Relaxed structures: Tl6Sb5Bi

In Tl6Sb5Bi, one Tl atom in 12 (site 2 of 3) was replaced by Ti, Cd or Pb. All runs used one cell of 24 atoms, in which the atoms and the lattice relaxed.

Ti substituting for Tl (site 2 of 3) in Tl6Sb5Bi (P-4m2), 1 in 12, relaxed in PBE:
24
Lattice="-4.8133 4.821 0 -4.8133 -4.821 0 4.8133 0 20.2856" pbc="T T T"
Bi -4.711 0 0.06
Bi -0.102 0 0.06
Tl -4.813 -2.411 1.856
Tl -4.813 2.411 1.856
Sb -2.407 -2.588 3.601
Sb -2.407 2.588 3.601
Ti -7.22 0 5.128
Tl -2.407 0 5.129
Sb -4.988 0 6.66
Sb 0.174 0 6.66
Tl -4.813 -2.411 8.393
Tl -4.813 2.411 8.393
Sb -2.407 -2.365 10.082
Sb -2.407 2.365 10.082
Tl 2.407 0 11.698
Tl -2.407 0 11.845
Sb -4.855 0 13.462
Sb 0.042 0 13.462
Tl 0 -2.411 15.155
Tl 0 2.411 15.155
Sb -2.407 -2.329 16.854
Sb -2.407 2.329 16.854
Tl 2.407 0 18.387
Tl -2.407 0 18.706

Cd substituting for Tl (site 2 of 3) in Tl6Sb5Bi (P-4m2), 1 in 12, relaxed in PBE:
24
Lattice="-4.806 4.8073 0 -4.806 -4.8073 0 4.806 0 20.4332" pbc="T T T"
Bi -4.808 0 0.04
Bi 0.002 0 0.04
Tl -4.806 -2.404 1.866
Tl -4.806 2.404 1.866
Sb -2.403 -2.451 3.544
Sb -2.403 2.451 3.544
Cd -7.209 0 5.164
Tl -2.403 0 5.183
Sb -4.862 0 6.788
Sb 0.056 0 6.788
Tl -4.806 -2.404 8.467
Tl -4.806 2.404 8.467
Sb -2.403 -2.403 10.179
Sb -2.403 2.403 10.179
Tl -2.403 0 11.865
Tl 2.403 0 11.86
Sb -4.807 0 13.569
Sb 0.001 0 13.569
Tl 0 -2.404 15.26
Tl 0 2.404 15.26
Sb -2.403 -2.404 16.966
Sb -2.403 2.404 16.966
Tl -2.403 0 18.667
Tl 2.403 0 18.67

Pb substituting for Tl (site 2 of 3) in Tl6Sb5Bi (P-4m2), 1 in 12, relaxed in PBE:
24
Lattice="-4.8431 4.8448 0 -4.8431 -4.8448 0 4.8431 0 20.5835" pbc="T T T"
Tl -4.843 -2.422 1.754
Tl -4.843 2.422 1.754
Sb -2.422 -2.397 3.468
Sb -2.422 2.397 3.468
Pb -7.265 0 5.205
Tl -2.422 0 5.202
Sb -4.817 0 6.937
Sb -0.026 0 6.937
Tl -4.843 -2.422 8.645
Tl -4.843 2.422 8.645
Sb -2.422 -2.412 10.319
Sb -2.422 2.412 10.319
Tl -2.422 0 12.028
Tl 2.422 0 11.998
Sb -4.85 0 13.694
Sb 0.007 0 13.694
Tl 0 -2.422 15.379
Tl 0 2.422 15.379
Sb -2.422 -2.405 17.069
Sb -2.422 2.405 17.069
Tl 2.422 0 18.72
Tl -2.422 0 18.792
Bi 0.024 0 20.555
Bi 4.819 0 20.555
